Relaxed structures: Hf2PtCu

Films of Hf2PtCu with (110) faces were cut to different thicknesses. Each has the bulk's composition, and bare surfaces. The in-plane lattice was held at the bulk's, and all atoms relaxed.

Hf2PtCu (P4/mmm), relaxed in PBE:
{"group": "P4/mmm", "cell": {"a": 3.309, "c": 6.494}, "sites": [["Cu", "1a", 0, 0, 0], ["Hf", "2h", 0.5, 0.5, 0.2447], ["Pt", "1b", 0, 0, 0.5]]}

The (110) surface of Hf2PtCu (P4/mmm), 4.7 Å film, relaxed in PBE:
8
Lattice="6.494 0 0 0 4.6795 0 0 0 15.3397" pbc="T T F"
Hf 1.648 0 6.492
Hf 4.846 0 6.492
Cu 0 2.34 6.731
Pt 3.247 2.34 6.654
Cu 0 0 8.609
Pt 3.247 0 8.686
Hf 1.648 2.34 8.848
Hf 4.846 2.34 8.848

The (110) surface of Hf2PtCu (P4/mmm), 7.0 Å film, relaxed in PBE:
12
Lattice="6.494 0 0 0 4.6795 0 0 0 17.6795" pbc="T T F"
Hf 1.632 0 6.493
Hf 4.862 0 6.493
Cu 0 2.34 6.637
Pt 3.247 2.34 6.646
Cu 0 0 8.84
Pt 3.247 0 8.84
Hf 1.587 2.34 8.84
Hf 4.907 2.34 8.84
Cu 0 2.34 11.042
Pt 3.247 2.34 11.033
Hf 1.632 0 11.186
Hf 4.862 0 11.186

The (110) surface of Hf2PtCu (P4/mmm), 9.4 Å film, relaxed in PBE:
16
Lattice="6.494 0 0 0 4.6795 0 0 0 20.0192" pbc="T T F"
Hf 1.631 0 6.467
Hf 4.863 0 6.467
Pt 3.247 2.34 6.629
Cu 0 2.34 6.719
Cu 0 0 8.718
Pt 3.247 0 8.677
Hf 1.603 2.34 8.89
Hf 4.891 2.34 8.89
Hf 1.603 0 11.129
Hf 4.891 0 11.129
Cu 0 2.34 11.301
Pt 3.247 2.34 11.342
Cu 0 0 13.301
Pt 3.247 0 13.39
Hf 1.631 2.34 13.552
Hf 4.863 2.34 13.552
